Relaxed structures: Sn

Films of Sn were cut with (001), (110), (111) or (311) faces. Hydrogen caps every broken bond. The in-plane lattice was held at the bulk's, and all atoms relaxed.

The (001) surface of Sn (Fd-3m), 11.6 Å film, hydrogen-capped, relaxed in PBE:
11
Lattice="4.7068 0 0 0 4.7068 0 0 0 25.0053" pbc="T T F"
H 0.967 0 6.562
H 3.74 0 6.562
Sn 2.353 0 7.602
Sn 2.353 2.353 9.211
Sn 0 2.353 10.855
Sn 0 0 12.503
Sn 2.353 0 14.15
Sn 2.353 2.353 15.794
Sn 0 2.353 17.404
H 0 0.967 18.443
H 0 3.74 18.443

The (110) surface of Sn (Fd-3m), 11.8 Å film, hydrogen-capped, relaxed in PBE:
14
Lattice="4.7068 0 0 0 6.6564 0 0 0 25.2713" pbc="T T F"
H 2.353 2.362 6.572
H 0 5.959 6.572
Sn 2.353 3.357 8.004
Sn 0 4.964 8.004
Sn 0 0.004 10.301
Sn 2.353 1.66 10.301
Sn 2.353 3.328 12.636
Sn 0 4.992 12.636
Sn 0 0.004 14.971
Sn 2.353 1.66 14.971
Sn 2.353 3.357 17.268
Sn 0 4.964 17.268
H 2.353 2.362 18.699
H 0 5.959 18.699

The (311) surface of Sn (Fd-3m), 12.0 Å film, hydrogen-capped, relaxed in PBE:
18
Lattice="4.7068 0 0 -2.3534 7.8053 0 0 0 25.5795" pbc="T T F"
H 0 0.586 6.589
H -1.388 4.67 6.654
H 1.388 4.67 6.654
Sn 0 4.237 7.595
Sn 0 1.44 8.11
Sn 2.353 0.7 9.557
Sn 0 5.676 10.055
Sn 2.353 4.965 11.544
Sn 2.353 2.125 12.043
Sn 0 1.423 13.537
Sn 2.353 6.388 14.036
Sn 0 5.678 15.525
Sn 0 2.848 16.022
Sn 2.353 2.108 17.47
Sn 0 7.116 17.985
H -1.388 6.683 18.926
H 1.388 6.683 18.926
H 2.353 2.962 18.99
